Relaxed structures: Ti3Ir

The amount of Zn in Ti3Ir was varied, by putting it in place of one Ti atom in cells of 32, 16 and 8 atoms. In each cell the atoms and the lattice relaxed.

Zn substituting for Ti in Ti3Ir (Pm-3n), 4.17% Zn, relaxed in r2SCAN:
{"group": "I-4m2", "cell": {"a": 9.909, "c": 10.104}, "sites": [["Ir", "8i", 0, 0.2505, 0.3755], ["Ir", "8i", 0, 0.2506, 0.8767], ["Ti", "2a", 0, 0, 0], ["Ti", "2b", 0, 0, 0.5], ["Ti", "2c", 0, 0.5, 0.25], ["Ti", "4e", 0, 0, 0.2503], ["Ti", "4f", 0, 0.5, 0.0008], ["Ti", "16j", 0.1249, 0.2525, 0.625], ["Ti", "16j", 0.1255, 0.2532, 0.1247], ["Zn", "2d", 0, 0.5, 0.75]]}

Zn substituting for Ti in Ti3Ir (Pm-3n), 4.17% Zn, relaxed in PBEsol:
{"group": "I-4m2", "cell": {"a": 9.837, "c": 10.014}, "sites": [["Ir", "8i", 0, 0.2503, 0.3752], ["Ir", "8i", 0, 0.251, 0.8767], ["Ti", "2a", 0, 0, 0], ["Ti", "2b", 0, 0, 0.5], ["Ti", "2c", 0, 0.5, 0.25], ["Ti", "4e", 0, 0, 0.2505], ["Ti", "4f", 0, 0.5, 0.001], ["Ti", "16j", 0.1248, 0.252, 0.6249], ["Ti", "16j", 0.1256, 0.2521, 0.1249], ["Zn", "2d", 0, 0.5, 0.75]]}

Zn substituting for Ti in Ti3Ir (Pm-3n), 8.33% Zn, relaxed in r2SCAN:
{"group": "I-42m", "cell": {"a": 6.984, "c": 10.114}, "sites": [["Ir", "8i", 0.2485, 0.2485, 0.372], ["Ti", "2a", 0, 0, 0], ["Ti", "4e", 0, 0, 0.2453], ["Ti", "16j", 0.1201, 0.3719, 0.6247], ["Zn", "2b", 0, 0, 0.5]]}

Zn substituting for Ti in Ti3Ir (Pm-3n), 8.33% Zn, relaxed in PBEsol:
{"group": "I-42m", "cell": {"a": 6.93, "c": 10.035}, "sites": [["Ir", "8i", 0.2483, 0.2483, 0.3724], ["Ti", "2a", 0, 0, 0], ["Ti", "4e", 0, 0, 0.2457], ["Ti", "16j", 0.1214, 0.373, 0.6247], ["Zn", "2b", 0, 0, 0.5]]}

Zn substituting for Ti in Ti3Ir (Pm-3n), 16.7% Zn, relaxed in r2SCAN:
{"group": "P-4m2", "cell": {"a": 4.884, "c": 5.122}, "sites": [["Ir", "2g", 0, 0.5, 0.2625], ["Ti", "1d", 0, 0, 0.5], ["Ti", "4k", 0.2544, 0.5, 0.7538], ["Zn", "1a", 0, 0, 0]]}

Zn substituting for Ti in Ti3Ir (Pm-3n), 16.7% Zn, relaxed in PBEsol:
{"group": "P-4m2", "cell": {"a": 4.845, "c": 5.089}, "sites": [["Ir", "2g", 0, 0.5, 0.2608], ["Ti", "1d", 0, 0, 0.5], ["Ti", "4k", 0.2537, 0.5, 0.7534], ["Zn", "1a", 0, 0, 0]]}
